Relaxed structures: CaSO4

One point defect at a time was put into CaSO4: S vacancy; Ca vacancy; S interstitial. The perfect cell has 36 atoms. Its lattice was held, and the atoms relaxed.

CaSO4 (P6222), relaxed in PBEsol (Quantum ESPRESSO):
{"group": "P6_222", "cell": {"a": 6.977, "c": 6.259}, "sites": [["Ca", "3d", 0, 0.5, "1/6"], ["O", "12k", 0.137, 0.4467, 0.8099], ["S", "3c", 0, 0.5, "2/3"]]}

A neutral S vacancy in CaSO4 (P6222), 36-atom cell, spin-polarized, relaxed in PBEsol (Quantum ESPRESSO):
35
Lattice="6.9774 0 0 -3.4887 6.0426 0 0 0 12.5177" pbc="T T T"
O 4.516 3.82 0.333
Ca -0.861 5.506 0.383
O -0.118 0.206 1.036
O -0.728 1.27 1.039
Ca 2.64 3.498 1.691
O -2.078 4.045 1.742
O 2.899 1.079 2.199
O 0.86 5.223 2.236
S 3.72 0.214 3.106
O 4.717 1.019 3.842
Ca -1.654 3.319 4.114
O -0.661 5.582 4.108
O 0.598 2.867 4.246
O 2.928 3.472 4.193
S 1.766 3.172 5.096
O 2.068 2.024 6.005
O 1.507 4.328 6.011
Ca 3.478 0.121 6.337
O 4.887 2.005 6.383
O -1.501 4.304 6.411
S -1.814 3.141 7.296
O -0.692 2.813 8.209
O 4 3.451 8.181
Ca 1.645 3.091 8.255
O 2.475 0.859 8.581
O 0.701 5.263 8.588
S 3.346 0.057 9.496
O 4.194 0.916 10.346
O -0.984 5.243 10.398
Ca 4.93 3.092 10.478
O 2.474 3.365 10.484
O 0.248 2.468 10.749
S 1.444 2.928 11.485
O 2.024 1.867 12.355
O 1.104 4.072 12.392

A neutral Ca vacancy in CaSO4 (P6222), 36-atom cell, spin-polarized, relaxed in PBEsol (Quantum ESPRESSO):
35
Lattice="6.9774 0 0 -3.4887 6.0426 0 0 0 12.5177" pbc="T T T"
Ca 3.465 0.002 -0.001
O 4.948 1.865 0.112
O -1.506 4.193 0.082
S 5.216 3.041 1.005
O -0.568 2.74 1.808
O 4.047 3.344 1.838
Ca 1.746 3.014 2.126
O 2.624 0.819 2.203
O 0.786 5.17 2.312
S 3.43 0.019 3.172
O 4.331 0.864 3.991
O -0.935 5.311 4.085
O 0.64 2.599 4.278
O 2.91 3.344 4.375
S 1.726 2.983 5.193
O 1.374 4.16 6.053
Ca 3.467 0.02 6.239
O 2.016 1.885 6.162
O 4.913 1.84 6.53
O -1.406 4.188 6.553
S 5.234 3.006 7.359
O -0.617 2.654 8.283
O 4.082 3.365 8.252
Ca 1.727 3.019 8.366
O 2.639 0.839 8.498
O 0.846 5.213 8.488
S 3.488 0.001 9.385
O 4.34 0.823 10.285
O -0.855 5.218 10.277
Ca 5.223 3.025 10.441
O 0.595 2.714 10.606
O 2.875 3.369 10.596
S 1.739 3.041 11.497
O 2.042 1.888 12.384
O 1.443 4.19 12.395

A neutral S interstitial in CaSO4 (P6222), 36-atom cell, relaxed in PBEsol (Quantum ESPRESSO):
37
Lattice="6.9774 0 0 -3.4887 6.0426 0 0 0 12.5177" pbc="T T T"
Ca -0.113 5.819 0.013
O 5.046 1.502 0.116
O -1.474 3.834 0.192
S 5.273 2.639 1.047
O 4.087 2.843 1.93
O -0.562 2.37 1.962
Ca 1.745 2.835 2.013
O 2.258 0.449 2.105
O 0.67 5.053 2.268
S -0.408 5.704 3.069
O -1.209 4.706 3.802
O 3.652 0.589 4.089
Ca 5.041 2.508 4.154
O 2.712 3.373 4.237
O 6.426 0.563 4.412
S 1.431 2.892 5.003
S 3.211 5.508 5.391
O 1.824 1.939 6.176
O 2.005 5.093 6.202
Ca -0.25 5.981 6.326
O 4.712 1.738 6.446
O -1.289 3.89 6.425
S 5.195 2.826 7.336
O -0.699 2.348 8.238
O 4.095 3.311 8.214
Ca 1.7 2.928 8.319
O 2.468 0.699 8.538
O 0.583 4.992 8.498
S -0.192 5.866 9.416
O 4.206 0.62 10.278
O -1.051 5.072 10.336
Ca 5.199 2.787 10.441
O 0.589 2.608 10.567
O 2.875 3.254 10.556
S 1.743 2.91 11.454
O 2.057 1.745 12.324
O 1.449 4.036 12.384
